Crystal record: RbPbI3 (Pm-3m)

RbPbI3 was derived from CsPbI3 (Pm-3m) by replacing Cs by Rb.

PBE: plane-wave DFT (VASP), gave the structure
G0W0@PBE: many-body GW (ABINIT), at the PBE geometry
PET-MAD-S 1.6: machine-learned potential, relaxed for itself
r2SCAN: meta-GGA DFT (GPAW), relaxed for itself

Computing times, on virtual CPUs of a shared server
Method | k-points | One run
PBE (VASP) | 4×4×4 | not given
r2SCAN (GPAW) | 4×4×4 | 93 s on 2 CPUs
PBE0 (PySCF) | 2×2×2 | not given
G0W0@PBE (ABINIT) | 2×2×2 | not given
PET-MAD-S 1.6 | n/a | under 1 s on 1 CPU
One run is the wall time to compute the 5-atom cell from scratch, at fixed geometry with those k-points, plus any analysis of its bands, orbitals and charges, which differs between methods.

A machine-learned potential finds that this structure, once disturbed, distorts and gains at least 49 meV per atom. The G0W0@PBE gap is rough, as its k-mesh is coarse. Spin-orbit coupling is left out of the properties listed below, though the crystal holds I and Pb. The formation energy's elemental references include the I2 molecule.

Band gap (eV): PBE gives 1.47, G0W0@PBE gives 2.19, r2SCAN gives 1.66
Formation energy (eV/atom): PBE gives −1.064, PET-MAD-S 1.6 gives −1.244, r2SCAN gives −1.244
Volume per atom (Å³): PBE gives 52.13, PET-MAD-S 1.6 gives 50.55, r2SCAN gives 50.83
Bulk modulus (GPa): PBE gives 15, PET-MAD-S 1.6 gives 17, r2SCAN gives 17
Harmonic-mean electron mass (m_e): PBE gives 0.178
Harmonic-mean hole mass (m_e): PBE gives 0.15

In PBE the gap is direct; the valence edge is mainly I p and Pb s; the conduction edge is mainly Pb p.

A sample of this composition has been made, with a cell that fits Pnma (Abia et al., 2022).

At 0 K, PBE finds it unstable, with imaginary vibration at the zone centre (down to 30i cm⁻¹).

Cubic, Pm-3m (No. 221), with a = 6.388 Å
I 3d (0, 0, 1/2)
Rb 1b (1/2, 1/2, 1/2)
Pb 1a (0, 0, 0)

Pb has 6 I at 3.19 Å.